Relaxed structures: InSbSe2

Films of InSbSe2 with (10-10) faces were cut to different thicknesses. Each has the bulk's composition, and bare surfaces. Indices refer to the conventional cell of the ordered crystal (R-3m). The in-plane lattice was held at the bulk's, and all atoms relaxed.

The (10-10) surface of InSbSe2 (R-3m), 4.8 Å film, relaxed in PBEsol:
16
Lattice="20.8753 0 0 0 4.1616 0 0 0 16.6045" pbc="T T F"
Se 1.62 2.081 6.216
In 7.512 2.081 6.661
Se 17.898 0 6.809
Se 12.126 2.081 7.103
Sb 3.23 0 7.298
Sb 15.998 2.081 7.406
In 13.631 0 8.137
Se 8.917 0 8.159
Se 5 2.081 8.445
In 0.286 2.081 8.468
Sb 18.794 0 9.199
Sb 10.687 2.081 9.306
Se 1.791 0 9.502
Se 16.894 2.081 9.795
In 6.405 0 9.944
Se 12.297 0 10.388

The (10-10) surface of InSbSe2 (R-3m), 4.8 Å film, relaxed in r2SCAN:
16
Lattice="21.3617 0 0 0 4.2017 0 0 0 16.6045" pbc="T T F"
Se 1.683 2.101 6.231
In 7.745 2.101 6.622
Se 18.293 0 6.806
Se 12.406 2.101 7.109
Sb 3.313 0 7.307
Sb 16.375 2.101 7.432
In 13.915 0 8.132
Se 9.101 0 8.196
Se 5.14 2.101 8.408
In 0.326 2.101 8.472
Sb 19.228 0 9.173
Sb 10.928 2.101 9.298
Se 1.836 0 9.495
Se 17.31 2.101 9.798
In 6.496 0 9.983
Se 12.558 0 10.374

The (10-10) surface of InSbSe2 (R-3m), 7.2 Å film, relaxed in PBEsol:
24
Lattice="20.8753 0 0 0 4.1616 0 0 0 19.0075" pbc="T T F"
Se 2.319 2.081 6.308
Se 12.214 2.081 6.406
In 13.932 0 6.955
Sb 16.543 2.081 7.032
In 6.982 2.081 7.1
Se 18.245 0 7.526
Sb 3.506 0 7.554
Se 8.767 0 7.867
In 0.048 2.081 8.31
Sb 10.667 2.081 8.621
Se 5.114 2.081 9.35
Se 15.437 2.081 9.392
Se 12.397 0 9.615
Se 1.844 0 9.657
Sb 17.166 0 10.386
In 6.91 0 10.698
Se 19.066 2.081 11.14
Sb 3.452 2.081 11.454
Se 9.589 2.081 11.481
In 20.852 0 11.908
Sb 11.29 0 11.976
In 13.902 2.081 12.052
Se 15.62 0 12.601
Se 4.64 0 12.699

The (10-10) surface of InSbSe2 (R-3m), 9.6 Å film, relaxed in PBEsol:
32
Lattice="20.8753 0 0 0 4.1616 0 0 0 21.4105" pbc="T T F"
In 7.457 2.081 6.422
Se 1.423 2.081 6.493
Se 12.436 2.081 6.744
Sb 16.72 2.081 7.188
Sb 3.004 0 7.348
Se 9.175 0 7.483
In 14.052 0 7.606
Se 18.43 0 7.845
Se 5.035 2.081 8.449
Sb 10.848 2.081 8.825
In 20.644 2.081 8.75
In 7.135 0 9.548
Se 15.555 2.081 9.555
Se 1.82 0 9.756
Se 12.333 0 10.088
Sb 17.19 0 10.64
Sb 3.685 2.081 10.77
Se 8.542 2.081 11.322
Se 19.055 2.081 11.655
Se 5.321 0 11.856
In 13.741 2.081 11.863
Sb 10.027 0 12.586
In 0.231 0 12.66
Se 15.84 0 12.961
Se 2.445 2.081 13.565
In 6.823 2.081 13.805
Se 11.7 2.081 13.928
Sb 17.871 2.081 14.062
Sb 4.155 0 14.222
Se 8.439 0 14.666
Se 19.453 0 14.917
In 13.418 0 14.989

The (10-10) surface of InSbSe2 (R-3m), 12.0 Å film, relaxed in PBEsol:
40
Lattice="20.8753 0 0 0 4.1616 0 0 0 23.8135" pbc="T T F"
Se 2.158 2.081 6.257
Se 12.173 2.081 6.506
In 7.101 2.081 6.799
Sb 16.308 2.081 6.987
Sb 3.51 0 7.378
In 13.751 0 7.359
Se 18.078 0 7.452
Se 8.825 0 7.72
In 0.083 2.081 8.303
Sb 10.681 2.081 8.73
Se 5.169 2.081 9.036
Se 15.463 2.081 9.447
Se 1.956 0 9.578
Se 12.294 0 9.873
In 7.031 0 10.223
Sb 17.261 0 10.24
Sb 3.528 2.081 11.193
Se 19.075 2.081 11.19
Se 9.067 2.081 11.359
In 13.604 2.081 11.754
In 0.312 0 12.06
Se 4.85 0 12.454
Sb 10.389 0 12.62
Se 15.718 0 12.623
In 6.886 2.081 13.591
Sb 17.531 2.081 13.574
Se 1.623 2.081 13.941
Se 11.96 2.081 14.235
Se 19.33 0 14.366
Se 8.748 0 14.777
Sb 3.236 0 15.083
In 13.834 0 15.51
Se 5.092 2.081 16.094
Sb 10.407 2.081 16.436
Se 16.715 2.081 16.361
In 0.166 2.081 16.454
Sb 18.484 0 16.827
In 6.816 0 17.014
Se 1.744 0 17.308
Se 11.759 0 17.556

The (10-10) surface of InSbSe2 (R-3m), 12.0 Å film, relaxed in r2SCAN:
40
Lattice="21.3617 0 0 0 4.2017 0 0 0 23.8135" pbc="T T F"
Se 2.326 2.101 6.025
Se 12.207 2.101 6.35
In 7.278 2.101 6.502
Sb 16.437 2.101 6.856
Se 18.162 0 7.041
Sb 3.638 0 7.176
In 13.855 0 7.199
Se 8.957 0 7.513
In 0.255 2.101 8.118
Sb 10.794 2.101 8.539
Se 5.393 2.101 8.899
Se 2.124 0 9.315
Se 15.849 2.101 9.41
Se 12.442 0 9.682
In 7.259 0 10.118
Sb 17.659 0 10.203
Sb 3.763 2.101 11.003
Se 19.375 2.101 11.346
Se 9.251 2.101 11.503
In 13.698 2.101 11.533
In 0.543 0 12.28
Se 4.99 0 12.311
Se 16.228 0 12.468
Sb 10.478 0 12.81
Sb 17.944 2.101 13.611
In 6.982 2.101 13.696
Se 1.799 2.101 14.132
Se 19.754 0 14.403
Se 12.117 2.101 14.498
Se 8.849 0 14.915
Sb 3.448 0 15.275
In 13.987 0 15.696
Se 5.284 2.101 16.3
In 0.386 2.101 16.614
Sb 10.604 2.101 16.637
Se 17.441 2.101 16.772
Sb 19.166 0 16.958
In 6.964 0 17.311
Se 2.034 0 17.463
Se 11.915 0 17.789
